Crystal record: HfV2Ta6C6 (Immm)

This crystal was derived from HfTa2C2 (Immm) by replacing 66.7% of the Hf by V in an ordered pattern.

Method
VASP relaxed the cell in r2SCAN, with PBE PAW potentials (C, V_sv, Hf_pv, Ta_pv), a 520 eV cutoff, Gaussian smearing of 0.1 eV. A copy was also relaxed with the machine-learned potential PET-OMat-S.

Computing times, on virtual CPUs of a shared Intel Xeon server
Method | k-points | One run
r2SCAN (VASP) | 8×8×8 | not given
r2SCAN (GPAW) | 8×8×8 | 12 min on 8 CPUs
PET-OMat-S | n/a | under 1 s on 1 CPU
One run is the wall time to compute the 15-atom cell from scratch, at fixed geometry with those k-points, plus any analysis of its bands, orbitals and charges, which differs between methods.

The formation energy's elemental references include diamond-cubic C. The density of states is a broadened average over interpolated bands, and can be 20% or more from the value at the Fermi level itself.

Structure
{"space_group": "Immm (No. 71)", "abc_angstrom": [4.432, 9.162, 9.305], "angles": [90, 90, 90], "sites": [["C", "8l", 0, 0.1669, 0.1715], ["C", "4h", 0, 0.1606, 0.5], ["V", "4i", 0, 0, 0.3365], ["Hf", "2a", 0, 0, 0], ["Ta", "4g", 0, 0.3314, 0], ["Ta", "8l", 0, 0.3226, 0.3325]]}

Stability
At 0 K, PET-OMat-S finds no imaginary vibration in a supercell of 30 atoms. Its r2SCAN energy of mixing from HfTa2C2 and VTa2C2 in the Immm structure is +38 meV/atom.

Properties
Property | Method and value
Formation energy (eV/atom) | r2SCAN gives −0.647, PET-OMat-S gives −0.582
Volume per atom (Å³) | r2SCAN gives 12.60, PET-OMat-S gives 12.73
Bulk modulus (GPa) | PET-OMat-S gives 232
Density of states within 0.4 eV of E_F (states/eV per atom) | r2SCAN gives 0.43

It has no band gap in r2SCAN, and the states at the Fermi level are mainly Ta d and V d.